Relaxed structures: Lu2Mo2C3

In Lu2Mo2C3, every Mo atom was replaced by W or Re. Each began in the structure of Lu2Mo2C3, and the atoms and the lattice relaxed within its symmetry.

Lu2W2C3 (C2/m), relaxed in PBEsol (VASP):
{"group": "C2/m", "cell": {"a": 11.193, "b": 3.289, "c": 5.535, "beta": 109.42}, "sites": [["C", "2a", 0, 0, 0], ["C", "4i", 0.2333, 0.5, 0.7528], ["Lu", "4i", 0.1163, 0.5, 0.3201], ["W", "4i", 0.1465, 0, 0.8619]]}

Lu2Re2C3 (C2/m), relaxed in PBEsol (VASP):
{"group": "C2/m", "cell": {"a": 11.018, "b": 3.187, "c": 5.595, "beta": 106.63}, "sites": [["C", "2a", 0, 0, 0], ["C", "4i", 0.2354, 0.5, 0.7462], ["Lu", "4i", 0.115, 0.5, 0.3334], ["Re", "4i", 0.1512, 0, 0.882]]}
